Relaxed structures: BaSrNCl

In BaSrNCl, one Sr atom in 7 was replaced by K, La or Pb. All runs used one cell of 28 atoms, in which the atoms and the lattice relaxed.

BaSrNCl (R3m), relaxed in r2SCAN:
{"group": "R3m", "cell": {"a": 3.979, "c": 22.122}, "sites": [["Ba", "3a", 0, 0, 0.0002], ["Cl", "3a", 0, 0, 0.2213], ["N", "3a", 0, 0, 0.7328], ["Sr", "3a", 0, 0, 0.4612]]}

BaSrNCl (R3m), relaxed in r2SCAN+rVV10:
{"group": "R3m", "cell": {"a": 3.955, "c": 21.996}, "sites": [["Ba", "3a", 0, 0, 0.9997], ["Cl", "3a", 0, 0, 0.2214], ["N", "3a", 0, 0, 0.7329], ["Sr", "3a", 0, 0, 0.4615]]}

K substituting for Sr in BaSrNCl (R3m), 1 in 7, spin-polarized, relaxed in r2SCAN:
{"group": "R3", "cell": {"a": 10.615, "c": 21.963}, "sites": [["Ba", "3a", 0, 0, 0.8581], ["Ba", "9b", 0.048, 0.2342, 0.5217], ["Ba", "9b", 0.1488, 0.7198, 0.8587], ["Cl", "3a", 0, 0, 0.6361], ["Cl", "9b", 0.0534, 0.2528, 0.3006], ["Cl", "9b", 0.1429, 0.7141, 0.6356], ["K", "3a", 0, 0, 0.3859], ["N", "3a", 0, 0, 0.1227], ["N", "9b", 0.0406, 0.2353, 0.7914], ["N", "9b", 0.1265, 0.7194, 0.1288], ["Sr", "9b", 0.0482, 0.2369, 0.0629], ["Sr", "9b", 0.1416, 0.7099, 0.3965]]}

K substituting for Sr in BaSrNCl (R3m), 1 in 7, spin-polarized, relaxed in PBEsol:
{"group": "R3", "cell": {"a": 10.485, "c": 21.721}, "sites": [["Ba", "3a", 0, 0, 0.8585], ["Ba", "9b", 0.048, 0.2328, 0.5211], ["Ba", "9b", 0.1496, 0.7206, 0.8594], ["Cl", "3a", 0, 0, 0.636], ["Cl", "9b", 0.0547, 0.2554, 0.3005], ["Cl", "9b", 0.1435, 0.7142, 0.6356], ["K", "3a", 0, 0, 0.3846], ["N", "3a", 0, 0, 0.1231], ["N", "9b", 0.0401, 0.235, 0.7919], ["N", "9b", 0.1256, 0.7199, 0.129], ["Sr", "9b", 0.0493, 0.2375, 0.0628], ["Sr", "9b", 0.1406, 0.7093, 0.3963]]}

K substituting for Sr in BaSrNCl (R3m), 1 in 7, spin-polarized, relaxed in r2SCAN+rVV10:
{"group": "R3", "cell": {"a": 10.547, "c": 21.832}, "sites": [["Ba", "3a", 0, 0, 0.1416], ["Ba", "9b", 0.0533, 0.8158, 0.8076], ["Ba", "9b", 0.1472, 0.4326, 0.1446], ["Cl", "3a", 0, 0, 0.364], ["Cl", "9b", 0.0477, 0.8095, 0.0313], ["Cl", "9b", 0.1345, 0.4144, 0.366], ["K", "3a", 0, 0, 0.6136], ["N", "3a", 0, 0, 0.8775], ["N", "9b", 0.0526, 0.7934, 0.5379], ["N", "9b", 0.1387, 0.4311, 0.8753], ["Sr", "9b", 0.0433, 0.8081, 0.2704], ["Sr", "9b", 0.1445, 0.4295, 0.6041]]}

La substituting for Sr in BaSrNCl (R3m), 1 in 7, relaxed in r2SCAN:
{"group": "R3", "cell": {"a": 10.487, "c": 22.082}, "sites": [["Ba", "3a", 0, 0, 0.4299], ["Ba", "9b", 0.0487, 0.2421, 0.0982], ["Ba", "9b", 0.1421, 0.713, 0.4292], ["Cl", "3a", 0, 0, 0.2074], ["Cl", "9b", 0.0462, 0.2393, 0.8722], ["Cl", "9b", 0.1411, 0.7125, 0.2078], ["La", "3a", 0, 0, 0.9711], ["N", "3a", 0, 0, 0.6966], ["N", "9b", 0.0518, 0.2402, 0.3624], ["N", "9b", 0.1582, 0.7108, 0.6915], ["Sr", "9b", 0.0453, 0.2382, 0.6338], ["Sr", "9b", 0.1455, 0.7173, 0.9672]]}

La substituting for Sr in BaSrNCl (R3m), 1 in 7, relaxed in PBEsol:
{"group": "R3", "cell": {"a": 10.359, "c": 21.838}, "sites": [["Ba", "3a", 0, 0, 0.1412], ["Ba", "9b", 0.0463, 0.8085, 0.8085], ["Ba", "9b", 0.1403, 0.425, 0.1397], ["Cl", "3a", 0, 0, 0.3642], ["Cl", "9b", 0.0461, 0.8078, 0.0304], ["Cl", "9b", 0.1404, 0.4277, 0.366], ["La", "3a", 0, 0, 0.6014], ["N", "3a", 0, 0, 0.8744], ["N", "9b", 0.0441, 0.8252, 0.5465], ["N", "9b", 0.145, 0.4263, 0.8754], ["Sr", "9b", 0.0506, 0.812, 0.2713], ["Sr", "9b", 0.1405, 0.4284, 0.6046]]}

La substituting for Sr in BaSrNCl (R3m), 1 in 7, relaxed in r2SCAN+rVV10:
{"group": "R3", "cell": {"a": 10.425, "c": 21.955}, "sites": [["Ba", "3a", 0, 0, 0.8589], ["Ba", "9b", 0.0489, 0.2422, 0.5271], ["Ba", "9b", 0.1415, 0.7125, 0.8582], ["Cl", "3a", 0, 0, 0.6357], ["Cl", "9b", 0.046, 0.2392, 0.3007], ["Cl", "9b", 0.141, 0.7124, 0.6363], ["La", "3a", 0, 0, 0.3991], ["N", "3a", 0, 0, 0.1251], ["N", "9b", 0.0517, 0.2401, 0.7909], ["N", "9b", 0.1577, 0.711, 0.12], ["Sr", "9b", 0.0454, 0.2381, 0.0622], ["Sr", "9b", 0.1454, 0.7172, 0.3955]]}

Pb substituting for Sr in BaSrNCl (R3m), 1 in 7, relaxed in r2SCAN:
{"group": "R3", "cell": {"a": 10.481, "c": 22.298}, "sites": [["Ba", "3a", 0, 0, 0.1454], ["Ba", "9b", 0.0473, 0.8108, 0.8098], ["Ba", "9b", 0.1436, 0.4248, 0.141], ["Cl", "3a", 0, 0, 0.3638], ["Cl", "9b", 0.042, 0.8065, 0.0298], ["Cl", "9b", 0.1278, 0.4122, 0.3705], ["N", "3a", 0, 0, 0.8758], ["N", "9b", 0.05, 0.8193, 0.5377], ["N", "9b", 0.1473, 0.4288, 0.8781], ["Pb", "3a", 0, 0, 0.5905], ["Sr", "9b", 0.0539, 0.8116, 0.2725], ["Sr", "9b", 0.1373, 0.4246, 0.6049]]}

Pb substituting for Sr in BaSrNCl (R3m), 1 in 7, relaxed in PBEsol:
{"group": "R3", "cell": {"a": 10.356, "c": 22.062}, "sites": [["Ba", "3a", 0, 0, 0.8548], ["Ba", "9b", 0.0518, 0.2421, 0.526], ["Ba", "9b", 0.144, 0.7139, 0.857], ["Cl", "3a", 0, 0, 0.6361], ["Cl", "9b", 0.0487, 0.2532, 0.2964], ["Cl", "9b", 0.1401, 0.7091, 0.6367], ["N", "3a", 0, 0, 0.124], ["N", "9b", 0.0517, 0.2377, 0.7887], ["N", "9b", 0.152, 0.7168, 0.1294], ["Pb", "3a", 0, 0, 0.4092], ["Sr", "9b", 0.046, 0.2417, 0.0613], ["Sr", "9b", 0.1448, 0.7204, 0.3937]]}

Pb substituting for Sr in BaSrNCl (R3m), 1 in 7, relaxed in r2SCAN+rVV10:
{"group": "R3", "cell": {"a": 10.414, "c": 22.18}, "sites": [["Ba", "3a", 0, 0, 0.1449], ["Ba", "9b", 0.0474, 0.8109, 0.8094], ["Ba", "9b", 0.1436, 0.4246, 0.1406], ["Cl", "3a", 0, 0, 0.364], ["Cl", "9b", 0.0423, 0.8068, 0.03], ["Cl", "9b", 0.1288, 0.4132, 0.3703], ["N", "3a", 0, 0, 0.8761], ["N", "9b", 0.0501, 0.8191, 0.5378], ["N", "9b", 0.1472, 0.4288, 0.8781], ["Pb", "3a", 0, 0, 0.5908], ["Sr", "9b", 0.0538, 0.8112, 0.2727], ["Sr", "9b", 0.1376, 0.4245, 0.6052]]}

Pb substituting for Sr in BaSrNCl (R3m), 1 in 7, relaxed in HSE06:
{"group": "R3", "cell": {"a": 10.48, "c": 22.291}, "sites": [["Ba", "3a", 0, 0, 0.1458], ["Ba", "9b", 0.0472, 0.8107, 0.8103], ["Ba", "9b", 0.1437, 0.4255, 0.1413], ["Cl", "3a", 0, 0, 0.3637], ["Cl", "9b", 0.0417, 0.8062, 0.0298], ["Cl", "9b", 0.1272, 0.4115, 0.3709], ["N", "3a", 0, 0, 0.8751], ["N", "9b", 0.0494, 0.8205, 0.5377], ["N", "9b", 0.1474, 0.4286, 0.8777], ["Pb", "3a", 0, 0, 0.5902], ["Sr", "9b", 0.0541, 0.8119, 0.2722], ["Sr", "9b", 0.1369, 0.4246, 0.6046]]}
